Triclinic Pt4PdNi7 from first principles

The starting structure is a calculated one from the Alexandria database (agm006086450).

The geometry is from PBEsol (VASP, 450 eV cutoff) under symmetry constraints. Single-point runs followed with r2SCAN (VASP). Values from the machine-learned potential PET-OMat-S follow a separate relaxation.

Computing times, on virtual CPUs of a shared Intel Xeon server
Method | k-points | One run
PBEsol (VASP) | 7×7×6 | not given
r2SCAN (VASP) | 7×7×6 | not given
PET-OMat-S | n/a | under 1 s on 1 CPU
PBEsol+DMFT (w2dynamics) | 8×6×6 | 31 min on 16 CPUs
One run is the wall time to compute the 12-atom cell from scratch, at fixed geometry with those k-points, plus any analysis of its bands, orbitals and charges, which differs between methods. DMFT's k-points and times are for primitive cells, which can have fewer atoms, and one run covers its bands and all the iterations of its loop.

The density of states is a broadened average over interpolated bands, and can be 20% or more from the value at the Fermi level itself. The spins were started parallel, and another order may lie lower.

The crystal is triclinic (P-1). Its primitive cell in extended XYZ format, in Å:
12
Lattice="5.162 -0.0033 -0.002 2.4938 5.1957 -0.0031 1.2028 1.304 5.5676" pbc="T T T"
Ni 0 0 0
Ni 2.503 2.584 3.735
Ni 6.355 3.912 1.827
Ni 3.736 3.928 5.546
Ni 5.123 2.569 0.017
Ni 5.015 5.217 3.699
Ni 3.843 1.28 1.863
Pd 2.581 -0.002 -0.001
Pt 1.274 1.361 1.834
Pt 7.584 5.136 3.728
Pt 3.743 3.831 1.809
Pt 5.116 2.665 3.753

Property | PBEsol | PET-OMat-S | r2SCAN
Formation energy (eV/atom) | −0.036 | −0.049 | n/a
Spin moment per atom (μB) | 0.54 | n/a | 0.61
Volume per atom (Å³) | 12.45 | 12.94 | n/a
Bulk modulus (GPa) | n/a | 204 | n/a
Density of states within 0.4 eV of E_F (states/eV per atom) | 1.49 | n/a | 1.10

It has no band gap in PBEsol, and the states at the Fermi level are mainly Ni d and Pt d. Dynamical mean-field theory (PBEsol+DMFT in w2dynamics; U = 8.5 eV and J = 0.93 eV on Ni d; U = 5.1 eV and J = 0.7 eV on Pd d) describes the paramagnet at 600 K. Such results depend on U and J. The paramagnet is a Fermi liquid. It has a mass enhancement of 1.9 and no large unscreened d moment.

At 0 K, PET-OMat-S finds no imaginary vibration in a supercell of 24 atoms.